Relaxed structures: YSc5AlN7

In YSc5AlN7, every Sc atom was replaced by Ga or In. Each began in the structure of YSc5AlN7, and the atoms and the lattice relaxed within its symmetry.

YSc5AlN7 (R3m), relaxed in PBEsol (VASP):
{"group": "R3m", "cell": {"a": 3.169, "c": 54.153}, "sites": [["Al", "3a", 0, 0, 0.713], ["N", "3a", 0, 0, 0.0669], ["N", "3a", 0, 0, 0.2161], ["N", "3a", 0, 0, 0.359], ["N", "3a", 0, 0, 0.5018], ["N", "3a", 0, 0, 0.6447], ["N", "3a", 0, 0, 0.7812], ["N", "3a", 0, 0, 0.9304], ["Sc", "3a", 0, 0, 0.0019], ["Sc", "3a", 0, 0, 0.2875], ["Sc", "3a", 0, 0, 0.424], ["Sc", "3a", 0, 0, 0.5732], ["Sc", "3a", 0, 0, 0.8589], ["Y", "3a", 0, 0, 0.1415]]}

YGa5AlN7 (R3m), relaxed in PBEsol (VASP):
{"group": "R3m", "cell": {"a": 3.051, "c": 51.829}, "sites": [["Al", "3a", 0, 0, 0.7124], ["Ga", "3a", 0, 0, 0.0002], ["Ga", "3a", 0, 0, 0.2868], ["Ga", "3a", 0, 0, 0.4248], ["Ga", "3a", 0, 0, 0.5734], ["Ga", "3a", 0, 0, 0.8599], ["N", "3a", 0, 0, 0.0676], ["N", "3a", 0, 0, 0.2167], ["N", "3a", 0, 0, 0.3573], ["N", "3a", 0, 0, 0.504], ["N", "3a", 0, 0, 0.6436], ["N", "3a", 0, 0, 0.7807], ["N", "3a", 0, 0, 0.9302], ["Y", "3a", 0, 0, 0.1423]]}

YIn5AlN7 (R3m), relaxed in PBEsol (VASP):
{"group": "R3m", "cell": {"a": 3.266, "c": 55.547}, "sites": [["Al", "3a", 0, 0, 0.714], ["In", "3a", 0, 0, 0.0026], ["In", "3a", 0, 0, 0.2874], ["In", "3a", 0, 0, 0.4254], ["In", "3a", 0, 0, 0.5723], ["In", "3a", 0, 0, 0.857], ["N", "3a", 0, 0, 0.0669], ["N", "3a", 0, 0, 0.2146], ["N", "3a", 0, 0, 0.3612], ["N", "3a", 0, 0, 0.4994], ["N", "3a", 0, 0, 0.6451], ["N", "3a", 0, 0, 0.783], ["N", "3a", 0, 0, 0.9299], ["Y", "3a", 0, 0, 0.1412]]}

YGa5AlN7 (R3m), held on the lattice of YSc5AlN7, relaxed in r2SCAN (VASP):
{"group": "R3m", "cell": {"a": 3.19, "c": 54.57}, "sites": [["Al", "3a", 0, 0, 0.7099], ["Ga", "3a", 0, 0, 0.284], ["Ga", "3a", 0, 0, 0.4225], ["Ga", "3a", 0, 0, 0.5704], ["Ga", "3a", 0, 0, 0.8569], ["Ga", "3a", 0, 0, 0.9975], ["N", "3a", 0, 0, 0.0709], ["N", "3a", 0, 0, 0.2192], ["N", "3a", 0, 0, 0.3605], ["N", "3a", 0, 0, 0.5057], ["N", "3a", 0, 0, 0.6465], ["N", "3a", 0, 0, 0.7833], ["N", "3a", 0, 0, 0.9329], ["Y", "3a", 0, 0, 0.1399]]}

YGa5AlN7 (R3m), held on the lattice of YSc5AlN7, relaxed in PBEsol (VASP):
{"group": "R3m", "cell": {"a": 3.169, "c": 54.153}, "sites": [["Al", "3a", 0, 0, 0.2882], ["Ga", "3a", 0, 0, 0.0006], ["Ga", "3a", 0, 0, 0.1415], ["Ga", "3a", 0, 0, 0.4278], ["Ga", "3a", 0, 0, 0.5755], ["Ga", "3a", 0, 0, 0.7142], ["N", "3a", 0, 0, 0.0691], ["N", "3a", 0, 0, 0.2179], ["N", "3a", 0, 0, 0.3555], ["N", "3a", 0, 0, 0.496], ["N", "3a", 0, 0, 0.6414], ["N", "3a", 0, 0, 0.7828], ["N", "3a", 0, 0, 0.931], ["Y", "3a", 0, 0, 0.8585]]}
